Relaxed structures: HfPt2S3Se3

In HfPt2S3Se3, one S atom in 12 (site 1 of 3) was replaced by P or Br. All runs used one cell of 36 atoms, in which the atoms and the lattice relaxed.

HfPt2S3Se3 (P3m1), relaxed in r2SCAN+rVV10:
{"group": "P3m1", "cell": {"a": 3.642, "c": 16.505}, "sites": [["Hf", "1a", 0, 0, 0.6652], ["Pt", "1a", 0, 0, 0.01], ["Pt", "1a", 0, 0, 0.3225], ["S", "1b", "1/3", "2/3", 0.2513], ["S", "1b", "1/3", "2/3", 0.9369], ["S", "1c", "2/3", "1/3", 0.3943], ["Se", "1b", "1/3", "2/3", 0.5678], ["Se", "1c", "2/3", "1/3", 0.0899], ["Se", "1c", "2/3", "1/3", 0.7622]]}

P substituting for S (site 1 of 3) in HfPt2S3Se3 (P3m1), 1 in 12, spin-polarized, relaxed in r2SCAN+D3(BJ):
{"group": "P3m1", "cell": {"a": 7.304, "c": 16.104}, "sites": [["Hf", "1c", "2/3", "1/3", 0.6658], ["Hf", "3d", 0.1667, 0.3334, 0.6659], ["P", "1a", 0, 0, 0.245], ["Pt", "1c", "2/3", "1/3", 0.0169], ["Pt", "1c", "2/3", "1/3", 0.3154], ["Pt", "3d", 0.1664, 0.3329, 0.3146], ["Pt", "3d", 0.1666, 0.3333, 0.0154], ["S", "1a", 0, 0, 0.9405], ["S", "1b", "1/3", "2/3", 0.3957], ["S", "3d", 0.0012, 0.5006, 0.2442], ["S", "3d", 0.3299, 0.165, 0.3872], ["S", "3d", 0.5007, 0.0013, 0.9415], ["Se", "1a", 0, 0, 0.5666], ["Se", "1b", "1/3", "2/3", 0.0959], ["Se", "1b", "1/3", "2/3", 0.7653], ["Se", "3d", 0.0002, 0.5001, 0.5667], ["Se", "3d", 0.3293, 0.1646, 0.0971], ["Se", "3d", 0.3333, 0.1666, 0.7651]]}

P substituting for S (site 1 of 3) in HfPt2S3Se3 (P3m1), 1 in 12, spin-polarized, relaxed in rVV10:
{"group": "P3m1", "cell": {"a": 7.433, "c": 16.188}, "sites": [["Hf", "1c", "2/3", "1/3", 0.6657], ["Hf", "3d", 0.1667, 0.3334, 0.6659], ["P", "1a", 0, 0, 0.2468], ["Pt", "1c", "2/3", "1/3", 0.0136], ["Pt", "1c", "2/3", "1/3", 0.3184], ["Pt", "3d", 0.1663, 0.3326, 0.3177], ["Pt", "3d", 0.1667, 0.3333, 0.0123], ["S", "1a", 0, 0, 0.9363], ["S", "1b", "1/3", "2/3", 0.3998], ["S", "3d", 0.0014, 0.5007, 0.2457], ["S", "3d", 0.33, 0.165, 0.3913], ["S", "3d", 0.5005, 0.0009, 0.9372], ["Se", "1a", 0, 0, 0.5657], ["Se", "1b", "1/3", "2/3", 0.0949], ["Se", "1b", "1/3", "2/3", 0.7661], ["Se", "3d", 0.0004, 0.5002, 0.5657], ["Se", "3d", 0.3299, 0.165, 0.0958], ["Se", "3d", 0.3334, 0.1667, 0.766]]}

P substituting for S (site 1 of 3) in HfPt2S3Se3 (P3m1), 1 in 12, spin-polarized, relaxed in r2SCAN+rVV10:
{"group": "P3m1", "cell": {"a": 7.308, "c": 16.147}, "sites": [["Hf", "1c", "2/3", "1/3", 0.6659], ["Hf", "3d", 0.1667, 0.3334, 0.6659], ["P", "1a", 0, 0, 0.245], ["Pt", "1c", "2/3", "1/3", 0.0169], ["Pt", "1c", "2/3", "1/3", 0.3154], ["Pt", "3d", 0.1665, 0.3329, 0.3146], ["Pt", "3d", 0.1666, 0.3333, 0.0154], ["S", "1a", 0, 0, 0.9406], ["S", "1b", "1/3", "2/3", 0.3956], ["S", "3d", 0.0012, 0.5006, 0.2442], ["S", "3d", 0.3299, 0.165, 0.3872], ["S", "3d", 0.5007, 0.0013, 0.9415], ["Se", "1a", 0, 0, 0.5668], ["Se", "1b", "1/3", "2/3", 0.0958], ["Se", "1b", "1/3", "2/3", 0.7651], ["Se", "3d", 0.0002, 0.5001, 0.5669], ["Se", "3d", 0.3294, 0.1647, 0.097], ["Se", "3d", 0.3333, 0.1666, 0.765]]}

Br substituting for S (site 1 of 3) in HfPt2S3Se3 (P3m1), 1 in 12, spin-polarized, relaxed in r2SCAN+D3(BJ):
{"group": "P3m1", "cell": {"a": 7.299, "c": 16.702}, "sites": [["Br", "1a", 0, 0, 0.2406], ["Hf", "1c", "2/3", "1/3", 0.6652], ["Hf", "3d", 0.1667, 0.3334, 0.6653], ["Pt", "1c", "2/3", "1/3", 0.0028], ["Pt", "1c", "2/3", "1/3", 0.3286], ["Pt", "3d", 0.1669, 0.3337, 0.0045], ["Pt", "3d", 0.1715, 0.3431, 0.3311], ["S", "1a", 0, 0, 0.9329], ["S", "1b", "1/3", "2/3", 0.404], ["S", "3d", 0.0018, 0.5009, 0.9323], ["S", "3d", 0.0024, 0.5012, 0.2591], ["S", "3d", 0.3335, 0.1668, 0.3993], ["Se", "1a", 0, 0, 0.5694], ["Se", "1b", "1/3", "2/3", 0.0836], ["Se", "1b", "1/3", "2/3", 0.7608], ["Se", "3d", 0.0004, 0.5002, 0.5692], ["Se", "3d", 0.3337, 0.1669, 0.7606], ["Se", "3d", 0.3361, 0.1681, 0.0826]]}

Br substituting for S (site 1 of 3) in HfPt2S3Se3 (P3m1), 1 in 12, spin-polarized, relaxed in rVV10:
{"group": "P3m1", "cell": {"a": 7.439, "c": 16.545}, "sites": [["Br", "1a", 0, 0, 0.2366], ["Hf", "1c", "2/3", "1/3", 0.665], ["Hf", "3d", 0.1667, 0.3335, 0.6653], ["Pt", "1c", "2/3", "1/3", 0.0036], ["Pt", "1c", "2/3", "1/3", 0.3274], ["Pt", "3d", 0.1669, 0.3338, 0.0057], ["Pt", "3d", 0.1712, 0.3424, 0.3301], ["S", "1a", 0, 0, 0.9319], ["S", "1b", "1/3", "2/3", 0.4048], ["S", "3d", 0.002, 0.501, 0.9312], ["S", "3d", 0.0026, 0.5013, 0.2561], ["S", "3d", 0.3332, 0.1666, 0.4003], ["Se", "1a", 0, 0, 0.5672], ["Se", "1b", "1/3", "2/3", 0.0874], ["Se", "1b", "1/3", "2/3", 0.7629], ["Se", "3d", 0.0007, 0.5004, 0.5668], ["Se", "3d", 0.334, 0.167, 0.7626], ["Se", "3d", 0.3367, 0.1683, 0.0861]]}
